Relaxed structures from a DFT study of Sb on In's site in In2O3 (Ia-3)

They can include metastable forms and reference structures, such as a clean host or a free molecule. Learned potentials proposed many of the starting structures, and made any amorphous part.

A periodic cell (In31O48Sb, charge +2), relaxed in r2SCAN:
80
Lattice="0 0 -10.1568 0 10.1568 0 10.1568 0 0" pbc="T T T"
In 2.554 2.908 -10.122
O 8.826 8.889 -9.33
O 3.674 1.355 -9.2
O 6.516 3.749 -9.186
O 1.414 6.471 -9.182
O 9.33 1.326 -8.894
O 0.958 3.676 -8.805
O 8.803 6.101 -8.756
O 6.042 6.528 -8.832
O 4.053 8.753 -8.807
O 1.266 9.33 -8.83
O 6.47 0.976 -8.745
O 3.74 4.126 -8.719
In 5.091 2.561 -7.952
In 0 7.595 -7.95
In 2.907 0.037 -7.603
In 2.206 5.092 -7.598
In 7.272 5.102 -7.616
In 7.944 10.154 -7.597
In 0.036 2.556 -7.252
In 5.053 7.613 -7.276
O 1.353 0.96 -6.483
O 8.827 4.115 -6.53
O 3.732 6.057 -6.493
O 9.179 8.742 -6.473
O 6.405 9.183 -6.52
O 4.125 1.44 -6.418
O 6.057 3.666 -6.426
O 0.972 6.517 -6.41
O 8.752 1.352 -6.105
O 6.489 6.423 -6.06
O 1.438 3.741 -6.033
O 3.628 8.828 -6.045
In 5.077 0 -5.081
In 10.155 -0.001 -5.081
In 2.56 2.207 -5.067
In 7.613 2.882 -5.105
In 5.077 5.078 -5.081
In 10.155 5.079 -5.081
In 2.542 7.273 -5.057
In 7.594 7.95 -5.095
O 6.527 1.327 -4.116
O 3.664 3.733 -4.101
O 8.716 6.416 -4.129
O 1.402 8.803 -4.059
O 9.182 3.639 -3.752
O 0.976 1.414 -3.688
O 6.423 4.099 -3.669
O 4.098 6.49 -3.736
O 6.03 8.717 -3.743
O 8.801 9.197 -3.679
O 3.748 0.973 -3.641
O 1.327 6.042 -3.631
In 5.101 2.543 -2.886
In 10.118 7.602 -2.909
In 2.208 0 -2.564
In 7.949 5.065 -2.564
In 7.25 10.118 -2.557
In 2.882 5.055 -2.545
In 10.153 2.562 -2.213
In 5.064 7.595 -2.209
O 6.1 1.403 -1.356
O 1.351 4.055 -1.407
O 6.415 6.03 -1.442
O 9.196 6.48 -1.357
O 3.685 9.18 -1.417
O 8.889 0.828 -1.33
O 4.113 3.629 -1.331
O 0.829 8.826 -1.271
O 8.741 3.686 -0.979
O 3.638 6.407 -0.976
O 6.479 8.802 -0.962
O 1.326 1.267 -0.828
In 5.078 0 -0.003
In 7.593 2.209 -0.001
In -0.001 5.079 -0.003
In 5.077 5.078 -0.003
In 7.601 7.25 -0.041
In 2.56 7.946 -0.005
Sb 10.154 10.151 -0.006

A periodic cell (In31O48Sb, charge +2), relaxed in r2SCAN:
80
Lattice="0 0 -10.1568 0 10.1568 0 10.1568 0 0" pbc="T T T"
O 6.506 3.743 -9.189
O 1.419 6.47 -9.171
O 8.795 8.818 -9.182
O 3.511 1.257 -9.084
O 9.184 1.42 -8.822
O 0.961 3.683 -8.821
O 6.022 6.523 -8.833
O 6.39 0.976 -8.737
O 3.734 4.067 -8.735
O 8.8 6.05 -8.734
O 4.074 8.85 -8.724
O 1.453 9.267 -8.643
In 5.106 2.565 -7.967
In 10.133 7.589 -7.934
In 7.961 0 -7.62
In 2.199 5.079 -7.62
In 7.27 5.078 -7.62
Sb 2.917 10.151 -7.617
In 10.132 2.568 -7.304
In 5.102 7.592 -7.272
O 1.455 0.892 -6.601
O 4.073 1.306 -6.52
O 8.8 4.107 -6.506
O 3.734 6.087 -6.504
O 6.39 9.18 -6.504
O 6.022 3.633 -6.405
O 0.961 6.472 -6.419
O 9.183 8.736 -6.418
O 3.514 8.895 -6.151
O 8.796 1.337 -6.058
O 1.42 3.685 -6.069
O 6.505 6.412 -6.051
In 2.537 2.208 -5.051
In 7.631 2.877 -5.079
In 5.087 5.091 -5.064
In 10.147 5.059 -5.074
In 2.5 7.246 -5.072
In 7.625 7.942 -5.066
In 5.103 10.141 -5.056
In 10.149 10.131 -5.061
O 6.508 1.336 -4.125
O 3.66 3.739 -4.121
O 8.736 6.411 -4.109
O 1.435 8.808 -4.102
O 0.976 1.409 -3.772
O 3.745 0.96 -3.695
O 9.188 3.643 -3.745
O 6.423 4.109 -3.658
O 1.33 6.033 -3.652
O 4.094 6.525 -3.747
O 6.039 8.722 -3.739
O 8.815 9.174 -3.645
In 5.091 2.551 -2.891
In -0.001 7.607 -2.871
In 2.206 -0.001 -2.542
In 7.283 0 -2.542
In 2.876 5.078 -2.541
In 7.963 5.078 -2.542
In -0.001 2.548 -2.213
In 5.09 7.604 -2.192
O 8.815 0.982 -1.439
O 1.33 4.122 -1.431
O 6.423 6.047 -1.425
O 3.745 9.196 -1.389
O 6.039 1.433 -1.344
O 4.094 3.63 -1.336
O 9.188 6.513 -1.338
O 0.976 8.746 -1.312
O 1.437 1.346 -0.98
O 8.736 3.745 -0.975
O 3.661 6.416 -0.963
O 6.51 8.819 -0.958
In 5.105 0.014 -0.028
In 10.147 0.023 -0.023
In 7.625 2.214 -0.017
In 2.501 2.911 -0.012
In 5.087 5.064 -0.018
In 10.147 5.097 -0.009
In 7.63 7.278 -0.004
In 2.537 7.946 -0.031

A periodic cell (In63O96Sb, charge +2), relaxed in r2SCAN:
160
Lattice="-10.1568 -10.1568 0 -10.1568 0 -10.1568 0 -10.1568 -10.1568" pbc="T T T"
O -11.478 -11.425 -19.485
O -14.256 -13.797 -18.981
O -16.573 -16.196 -18.875
In -13.038 -15.226 -17.777
In -12.365 -10.16 -17.752
In -15.248 -12.703 -17.431
In -10.121 -7.609 -17.41
O -16.578 -14.262 -16.652
O -13.898 -11.134 -16.668
O -8.809 -9.2 -16.664
O -16.196 -18.875 -16.573
O -14.262 -16.652 -16.577
O -11.135 -11.574 -16.635
O -11.569 -8.809 -16.259
O -18.874 -16.573 -16.196
O -13.814 -13.893 -16.21
In -12.702 -17.431 -15.248
In -15.236 -15.237 -15.236
In -17.777 -13.038 -15.225
In -12.707 -12.362 -15.235
In -10.151 -10.159 -15.236
In -7.608 -7.959 -15.221
O -13.797 -18.981 -14.256
O -16.652 -16.578 -14.262
O -11.58 -13.894 -14.272
O -8.738 -11.502 -14.27
O -13.8 -8.82 -14.279
O -11.133 -16.667 -13.898
O -16.21 -13.815 -13.893
O -14.272 -11.58 -13.894
O -9.187 -8.734 -13.9
O -11.122 -6.51 -13.903
O -13.892 -16.21 -13.814
O -18.981 -14.255 -13.796
O -8.82 -14.279 -13.799
O -11.503 -11.129 -13.841
O -6.41 -9.191 -13.803
In -15.226 -17.777 -13.038
In -10.158 -12.7 -13.037
In -17.431 -15.249 -12.703
In -12.362 -15.235 -12.707
In -13.038 -10.158 -12.7
In -7.96 -10.16 -12.694
In -2.904 -10.192 -12.704
In -12.355 -5.093 -12.705
In -10.16 -17.752 -12.365
In -15.235 -12.707 -12.363
In -5.093 -12.705 -12.355
In -10.153 -7.619 -12.353
O -8.809 -16.259 -11.568
O -13.894 -14.272 -11.58
O -16.635 -11.136 -11.574
O -6.413 -11.127 -11.579
O -11.499 -9.19 -11.585
O -8.811 -6.044 -11.575
O -11.425 -19.485 -11.478
O -11.129 -13.841 -11.503
O -9.19 -11.585 -11.499
O -14.27 -8.738 -11.502
O -4.054 -8.745 -11.503
O -6.034 -6.514 -11.493
O -11.113 -3.648 -11.504
O -19.485 -11.477 -11.424
O -11.574 -16.635 -11.136
O -16.668 -13.898 -11.134
O -6.51 -13.903 -11.122
O -13.841 -11.503 -11.129
O -3.649 -11.505 -11.114
O -8.728 -8.814 -11.123
O -11.579 -6.413 -11.126
In -10.159 -15.237 -10.151
In -12.701 -13.038 -10.158
In -17.752 -12.365 -10.161
In -7.619 -12.353 -10.153
In -15.237 -10.152 -10.159
In -10.157 -10.157 -10.157
In -5.077 -10.162 -10.155
Sb 0 -10.155 -10.156
In -12.694 -7.96 -10.16
In -2.562 -7.948 -10.152
In -7.613 -7.276 -10.155
In -10.155 -5.077 -10.162
In -5.078 -5.078 -10.157
In -12.704 -2.903 -10.192
In -7.61 -17.41 -10.121
O -8.734 -13.9 -9.187
O -11.585 -11.499 -9.19
O -16.665 -8.809 -9.2
O -6.473 -8.81 -9.184
O -13.803 -6.41 -9.191
O -3.646 -6.415 -9.18
O -8.739 -3.678 -9.178
O -0.83 -8.834 -8.888
O -9.2 -16.664 -8.808
O -14.279 -13.8 -8.82
O -16.259 -11.569 -8.81
O -6.043 -11.575 -8.812
O -11.124 -8.729 -8.814
O -9.185 -6.473 -8.81
O -8.889 -0.829 -8.835
O -11.502 -14.27 -8.738
O -8.814 -11.123 -8.728
O -13.9 -9.187 -8.734
O -3.679 -9.178 -8.739
O -6.42 -6.041 -8.733
O -11.504 -4.054 -8.745
In -10.16 -12.694 -7.96
In -15.221 -7.608 -7.958
In -5.079 -7.606 -7.951
In -10.153 -2.561 -7.948
In -7.959 -15.221 -7.608
In -12.353 -10.154 -7.619
In -7.276 -10.155 -7.613
In -17.41 -10.122 -7.609
In -7.951 -5.079 -7.606
In -2.882 -5.065 -7.611
In -10.156 -7.613 -7.276
In -5.088 -2.537 -7.275
O -13.903 -11.123 -6.51
O -8.81 -9.185 -6.473
O -1.332 -6.058 -6.517
O -11.493 -6.035 -6.514
O -6.421 -4.104 -6.499
O -9.191 -13.803 -6.41
O -11.126 -11.58 -6.413
O -6.041 -8.734 -6.419
O -4.104 -6.499 -6.421
O -9.18 -3.646 -6.415
O -3.661 -3.736 -6.051
O -6.517 -1.332 -6.058
O -6.514 -11.493 -6.035
O -11.575 -8.812 -6.043
O -8.733 -6.42 -6.041
In -12.705 -12.355 -5.093
In -10.162 -10.155 -5.077
In -5.078 -10.157 -5.078
In -7.607 -7.951 -5.079
In -2.537 -7.275 -5.088
In -10.157 -5.078 -5.078
In -5.077 -5.077 -5.077
In 0 -5.078 -5.078
In -7.611 -2.882 -5.065
In -5.078 0 -5.078
O -8.745 -11.503 -4.054
O -6.499 -6.421 -4.104
O -1.439 -3.74 -4.117
O -9.179 -8.739 -3.679
O -3.736 -6.052 -3.661
O -6.052 -3.661 -3.736
O -4.117 -1.439 -3.74
O -11.505 -11.114 -3.649
O -6.416 -9.18 -3.646
In -10.192 -12.704 -2.903
In -5.065 -7.611 -2.882
In -7.948 -10.153 -2.561
In -7.275 -5.088 -2.537
O -3.74 -4.117 -1.438
O -6.058 -6.517 -1.332
O -8.835 -8.888 -0.829
In -5.078 -5.078 0

A periodic cell (In31O48Sb, charge +2), relaxed in HSE06:
80
Lattice="0 0 -10.1568 0 10.1568 0 10.1568 0 0" pbc="T T T"
Sb 0 0.005 -10.155
In 2.551 2.902 -10.119
O 8.833 8.891 -9.338
O 3.683 1.357 -9.196
O 6.513 3.744 -9.186
O 1.41 6.476 -9.18
O 9.33 1.326 -8.892
O 0.962 3.685 -8.802
O 8.8 6.103 -8.759
O 6.045 6.522 -8.831
O 4.053 8.757 -8.803
O 1.264 9.331 -8.835
O 6.475 0.979 -8.747
O 3.736 4.122 -8.724
In 5.09 2.561 -7.952
In 10.153 7.595 -7.954
In 2.901 0.04 -7.607
In 7.952 0.003 -7.598
In 2.207 5.092 -7.598
In 7.274 5.097 -7.617
In 0.04 2.553 -7.256
In 5.058 7.614 -7.277
O 1.356 0.963 -6.474
O 8.828 4.109 -6.525
O 3.733 6.061 -6.493
O 9.176 8.744 -6.479
O 6.412 9.183 -6.517
O 4.121 1.434 -6.422
O 6.059 3.665 -6.425
O 0.972 6.513 -6.415
O 8.755 1.356 -6.105
O 6.49 6.422 -6.064
O 3.633 8.829 -6.05
O 1.434 3.738 -6.037
In 5.077 -0.001 -5.081
In 10.156 -0.001 -5.082
In 2.56 2.207 -5.068
In 7.613 2.882 -5.099
In 5.077 5.078 -5.081
In 10.156 5.078 -5.081
In 2.541 7.275 -5.062
In 7.594 7.948 -5.094
O 6.521 1.328 -4.113
O 3.665 3.734 -4.099
O 8.72 6.418 -4.125
O 1.399 8.801 -4.056
O 0.978 1.411 -3.683
O 9.182 3.643 -3.746
O 6.421 4.095 -3.668
O 4.094 6.491 -3.737
O 6.033 8.721 -3.741
O 8.799 9.193 -3.686
O 3.743 0.974 -3.646
O 1.327 6.047 -3.636
In 5.096 2.542 -2.884
In 10.116 7.603 -2.906
In 7.947 5.064 -2.564
In 7.251 10.117 -2.557
In 2.205 10.155 -2.565
In 2.881 5.058 -2.545
In 0.002 2.561 -2.207
In 5.064 7.595 -2.211
O 6.102 1.4 -1.358
O 1.355 4.054 -1.402
O 6.417 6.034 -1.437
O 9.192 6.472 -1.359
O 3.679 9.176 -1.415
O 8.889 0.822 -1.327
O 4.108 3.633 -1.33
O 0.821 8.835 -1.267
O 8.743 3.68 -0.983
O 3.642 6.412 -0.977
O 6.472 8.799 -0.966
O 1.324 1.266 -0.828
In 5.076 0 -0.003
In 7.594 2.205 -0.005
In 5.077 5.078 -0.003
In 10.155 5.077 -0.002
In 7.601 7.253 -0.042
In 2.561 7.952 0.001

A periodic cell (In31O48Sb, charge +1, net moment 1 μB), relaxed in HSE06:
80
Lattice="0 0 -10.1568 0 10.1568 0 10.1568 0 0" pbc="T T T"
In 2.555 2.903 -10.13
O 8.824 8.886 -9.324
O 3.676 1.351 -9.202
O 6.51 3.745 -9.19
O 1.414 6.466 -9.185
O 9.316 1.33 -8.897
O 6.467 0.978 -8.75
O 0.962 3.674 -8.811
O 8.801 6.097 -8.762
O 6.044 6.52 -8.834
O 4.057 8.751 -8.811
O 1.268 9.313 -8.832
O 3.739 4.12 -8.729
In 5.089 2.557 -7.958
In 10.155 7.588 -7.953
In 2.904 0.033 -7.609
In 2.206 5.087 -7.606
In 7.273 5.095 -7.622
In 7.944 10.155 -7.599
In 0.034 2.554 -7.26
In 5.058 7.611 -7.282
O 1.353 0.961 -6.489
O 8.825 4.11 -6.53
O 3.733 6.056 -6.499
O 9.175 8.74 -6.476
O 6.408 9.179 -6.519
O 4.121 1.433 -6.426
O 6.058 3.664 -6.431
O 0.975 6.508 -6.417
O 8.752 1.352 -6.107
O 6.489 6.42 -6.067
O 3.634 8.823 -6.053
O 1.435 3.737 -6.043
In 2.558 2.205 -5.076
In 7.613 2.881 -5.106
In 5.077 5.076 -5.087
In 10.156 5.076 -5.087
In 2.542 7.271 -5.067
In 7.596 7.947 -5.098
In -0.001 10.154 -5.087
In 5.077 10.154 -5.087
O 6.521 1.329 -4.12
O 3.665 3.731 -4.107
O 8.72 6.415 -4.13
O 1.403 8.8 -4.066
O 9.181 3.644 -3.756
O 3.747 0.973 -3.654
O 0.98 1.412 -3.697
O 6.422 4.095 -3.675
O 4.098 6.488 -3.742
O 6.034 8.718 -3.748
O 8.802 9.191 -3.684
O 1.33 6.042 -3.643
In 5.097 2.54 -2.892
In 10.121 7.598 -2.914
In 2.883 5.057 -2.552
In 7.949 5.065 -2.568
In 7.251 10.119 -2.564
In 2.212 10.153 -2.574
In 0 2.564 -2.221
In 5.066 7.595 -2.216
O 6.098 1.401 -1.363
O 1.354 4.056 -1.412
O 6.416 6.032 -1.444
O 9.193 6.478 -1.362
O 3.689 9.174 -1.423
O 8.888 0.839 -1.341
O 4.111 3.632 -1.339
O 0.841 8.822 -1.276
O 8.742 3.687 -0.989
O 3.646 6.406 -0.984
O 6.481 8.8 -0.971
O 1.333 1.267 -0.849
In 7.591 2.21 -0.009
In 0 5.076 -0.008
In 5.078 5.076 -0.009
In 7.6 7.249 -0.044
In 2.565 7.942 -0.009
Sb 0 10.154 -0.009
In 5.078 10.154 -0.009

A periodic cell (In31O48Sb, charge +2), relaxed in DD-RSH-CAM:
80
Lattice="0 0 -10.1568 0 10.1568 0 10.1568 0 0" pbc="T T T"
Sb 0.001 0.006 -10.155
In 2.563 7.954 -10.155
In 2.552 2.903 -10.118
O 8.848 8.892 -9.342
O 3.69 1.361 -9.194
O 6.506 3.738 -9.184
O 1.405 6.482 -9.18
O 9.334 1.311 -8.893
O 1.263 9.335 -8.851
O 6.481 0.98 -8.753
O 0.964 3.691 -8.797
O 8.796 6.106 -8.765
O 6.048 6.515 -8.826
O 4.05 8.763 -8.799
O 3.732 4.12 -8.731
In 5.09 2.561 -7.952
In 10.152 7.592 -7.956
In 2.903 0.041 -7.607
In 7.954 0.004 -7.596
In 2.206 5.091 -7.597
In 7.272 5.095 -7.617
In 0.04 2.553 -7.255
In 5.059 7.613 -7.275
O 1.361 0.965 -6.468
O 8.824 4.106 -6.518
O 3.729 6.063 -6.489
O 9.175 8.749 -6.485
O 6.418 9.181 -6.51
O 4.119 1.427 -6.426
O 6.061 3.67 -6.429
O 0.974 6.506 -6.421
O 8.761 1.36 -6.107
O 6.485 6.425 -6.066
O 3.64 8.825 -6.053
O 1.427 3.734 -6.039
In 5.078 -0.001 -5.081
In 10.156 -0.001 -5.082
In 2.56 2.207 -5.068
In 7.613 2.885 -5.098
In 5.077 5.078 -5.081
In 10.156 5.078 -5.081
In 2.542 7.273 -5.064
In 7.594 7.948 -5.094
O 6.514 1.332 -4.11
O 3.67 3.73 -4.097
O 8.727 6.422 -4.122
O 1.393 8.797 -4.053
O 3.738 0.975 -3.653
O 0.978 1.406 -3.676
O 9.181 3.65 -3.74
O 6.424 4.093 -3.673
O 4.092 6.486 -3.734
O 6.035 8.727 -3.737
O 8.794 9.191 -3.693
O 1.332 6.049 -3.644
In 5.095 2.542 -2.886
In 10.115 7.602 -2.908
In 7.947 5.065 -2.564
In 7.25 10.116 -2.558
In 2.203 10.154 -2.567
In 2.884 5.06 -2.546
In 0.003 2.563 -2.204
In 5.064 7.595 -2.211
O 6.105 1.393 -1.362
O 1.359 4.051 -1.396
O 6.421 6.037 -1.431
O 9.19 6.466 -1.364
O 3.672 9.175 -1.41
O 8.891 0.818 -1.312
O 4.106 3.64 -1.334
O 0.817 8.85 -1.266
O 8.748 3.674 -0.984
O 3.648 6.418 -0.978
O 6.465 8.795 -0.968
O 1.309 1.264 -0.824
In 5.076 0 -0.003
In 7.592 2.203 -0.006
In 5.077 5.078 -0.003
In 10.155 5.077 -0.002
In 7.601 7.251 -0.042

A periodic cell (In31O48Sb, charge +1, net moment 1 μB), relaxed in DD-RSH-CAM:
80
Lattice="0 0 -10.1568 0 10.1568 0 10.1568 0 0" pbc="T T T"
In 2.553 2.902 -10.124
O 8.845 8.888 -9.345
O 3.69 1.359 -9.198
O 6.504 3.737 -9.191
O 1.408 6.478 -9.183
O 9.336 1.31 -8.898
O 1.266 9.334 -8.853
O 6.48 0.979 -8.756
O 0.966 3.689 -8.803
O 8.797 6.102 -8.771
O 6.048 6.512 -8.832
O 4.051 8.759 -8.806
O 3.734 4.118 -8.735
In 5.092 2.559 -7.957
In 10.152 7.592 -7.963
In 2.904 0.039 -7.611
In 7.954 0.002 -7.602
In 2.207 5.091 -7.604
In 7.273 5.093 -7.624
In 0.041 2.551 -7.261
In 5.061 7.613 -7.282
O 1.362 0.964 -6.474
O 8.823 4.105 -6.523
O 3.73 6.061 -6.493
O 9.174 8.746 -6.489
O 6.417 9.181 -6.513
O 4.12 1.427 -6.431
O 6.062 3.67 -6.434
O 0.972 6.503 -6.426
O 8.761 1.356 -6.113
O 6.484 6.423 -6.072
O 3.642 8.821 -6.057
O 1.43 3.732 -6.045
In 2.561 2.205 -5.072
In 7.614 2.881 -5.104
In -0.001 5.076 -5.087
In 5.078 5.076 -5.087
In 2.541 7.271 -5.07
In 7.595 7.947 -5.101
In -0.001 10.154 -5.087
In 5.078 10.154 -5.087
O 6.513 1.33 -4.116
O 3.672 3.728 -4.102
O 8.726 6.42 -4.129
O 1.394 8.796 -4.06
O 3.739 0.971 -3.66
O 0.981 1.406 -3.684
O 9.182 3.649 -3.748
O 6.425 4.091 -3.681
O 1.332 6.047 -3.651
O 4.093 6.482 -3.739
O 6.036 8.724 -3.743
O 8.794 9.187 -3.699
In 5.095 2.539 -2.891
In 10.115 7.6 -2.913
In 2.882 5.059 -2.55
In 7.949 5.061 -2.57
In 7.252 10.113 -2.562
In 2.201 10.15 -2.571
In 0.003 2.56 -2.21
In 5.063 7.593 -2.216
O 6.104 1.392 -1.367
O 1.358 4.05 -1.403
O 6.422 6.034 -1.439
O 9.189 6.463 -1.37
O 3.675 9.172 -1.417
O 8.89 0.818 -1.319
O 4.107 3.64 -1.341
O 0.82 8.843 -1.275
O 8.747 3.673 -0.99
O 3.651 6.415 -0.982
O 6.465 8.792 -0.975
O 1.311 1.264 -0.828
In 7.593 2.199 -0.013
In -0.001 5.076 -0.009
In 5.078 5.076 -0.008
In 7.602 7.25 -0.05
In 2.562 7.952 -0.004
Sb -0.001 10.155 -0.008
In 5.078 10.154 -0.008
